Relaxed structures: CdHgTe2

In CdHgTe2, every Hg atom was replaced by Mg, Zn or Pb. Each began in the structure of CdHgTe2, and the atoms and the lattice relaxed within its symmetry.

CdHgTe2 (P3m1), relaxed in PBE (VASP):
{"group": "P3m1", "cell": {"a": 4.69, "c": 30.769}, "sites": [["Cd", "1a", 0, 0, 0.2489], ["Cd", "1a", 0, 0, 0], ["Cd", "1b", "1/3", "2/3", 0.1244], ["Cd", "1b", "1/3", "2/3", 0.8756], ["Hg", "1a", 0, 0, 0.4994], ["Hg", "1a", 0, 0, 0.7506], ["Hg", "1b", "1/3", "2/3", 0.3738], ["Hg", "1b", "1/3", "2/3", 0.6251], ["Te", "1a", 0, 0, 0.1555], ["Te", "1a", 0, 0, 0.4057], ["Te", "1a", 0, 0, 0.6568], ["Te", "1a", 0, 0, 0.9065], ["Te", "1b", "1/3", "2/3", 0.031], ["Te", "1b", "1/3", "2/3", 0.28], ["Te", "1b", "1/3", "2/3", 0.5313], ["Te", "1b", "1/3", "2/3", 0.7821]]}

CdMgTe2 (P3m1), relaxed in PBE (VASP):
{"group": "P3m1", "cell": {"a": 4.644, "c": 30.304}, "sites": [["Cd", "1a", 0, 0, 0.2527], ["Cd", "1a", 0, 0, 0.9984], ["Cd", "1b", "1/3", "2/3", 0.1256], ["Cd", "1b", "1/3", "2/3", 0.8711], ["Mg", "1a", 0, 0, 0.5013], ["Mg", "1a", 0, 0, 0.747], ["Mg", "1b", "1/3", "2/3", 0.3786], ["Mg", "1b", "1/3", "2/3", 0.6241], ["Te", "1a", 0, 0, 0.158], ["Te", "1a", 0, 0, 0.4082], ["Te", "1a", 0, 0, 0.6539], ["Te", "1a", 0, 0, 0.9037], ["Te", "1b", "1/3", "2/3", 0.0309], ["Te", "1b", "1/3", "2/3", 0.2854], ["Te", "1b", "1/3", "2/3", 0.531], ["Te", "1b", "1/3", "2/3", 0.7764]]}

CdZnTe2 (P3m1), relaxed in PBE (VASP):
{"group": "P3m1", "cell": {"a": 4.51, "c": 29.847}, "sites": [["Cd", "1a", 0, 0, 0.259], ["Cd", "1a", 0, 0, 0.9953], ["Cd", "1b", "1/3", "2/3", 0.1272], ["Cd", "1b", "1/3", "2/3", 0.8633], ["Te", "1a", 0, 0, 0.1636], ["Te", "1a", 0, 0, 0.4131], ["Te", "1a", 0, 0, 0.6496], ["Te", "1a", 0, 0, 0.8999], ["Te", "1b", "1/3", "2/3", 0.0317], ["Te", "1b", "1/3", "2/3", 0.2954], ["Te", "1b", "1/3", "2/3", 0.5314], ["Te", "1b", "1/3", "2/3", 0.7676], ["Zn", "1a", 0, 0, 0.5032], ["Zn", "1a", 0, 0, 0.7397], ["Zn", "1b", "1/3", "2/3", 0.3852], ["Zn", "1b", "1/3", "2/3", 0.6214]]}

CdPbTe2 (P3m1), unstable to distortion according to a learned potential, relaxed in PBE (VASP):
{"group": "P3m1", "cell": {"a": 4.721, "c": 34.543}, "sites": [["Cd", "1a", 0, 0, 0.0063], ["Cd", "1a", 0, 0, 0.2268], ["Cd", "1b", "1/3", "2/3", 0.1167], ["Cd", "1b", "1/3", "2/3", 0.8963], ["Pb", "1a", 0, 0, 0.4901], ["Pb", "1a", 0, 0, 0.7689], ["Pb", "1b", "1/3", "2/3", 0.3507], ["Pb", "1b", "1/3", "2/3", 0.6294], ["Te", "1a", 0, 0, 0.1422], ["Te", "1a", 0, 0, 0.3945], ["Te", "1a", 0, 0, 0.6726], ["Te", "1a", 0, 0, 0.9216], ["Te", "1b", "1/3", "2/3", 0.032], ["Te", "1b", "1/3", "2/3", 0.2535], ["Te", "1b", "1/3", "2/3", 0.5334], ["Te", "1b", "1/3", "2/3", 0.8115]]}

CdPbTe2 (P3m1), held on the lattice of CdHgTe2, relaxed in PBE (VASP):
{"group": "P3m1", "cell": {"a": 4.69, "c": 30.769}, "sites": [["Cd", "1a", 0, 0, 0.0093], ["Cd", "1a", 0, 0, 0.2312], ["Cd", "1b", "1/3", "2/3", 0.1206], ["Cd", "1b", "1/3", "2/3", 0.8991], ["Pb", "1a", 0, 0, 0.4903], ["Pb", "1a", 0, 0, 0.7689], ["Pb", "1b", "1/3", "2/3", 0.3508], ["Pb", "1b", "1/3", "2/3", 0.6295], ["Te", "1a", 0, 0, 0.1412], ["Te", "1a", 0, 0, 0.3928], ["Te", "1a", 0, 0, 0.6709], ["Te", "1a", 0, 0, 0.9191], ["Te", "1b", "1/3", "2/3", 0.0303], ["Te", "1b", "1/3", "2/3", 0.2515], ["Te", "1b", "1/3", "2/3", 0.5317], ["Te", "1b", "1/3", "2/3", 0.8092]]}
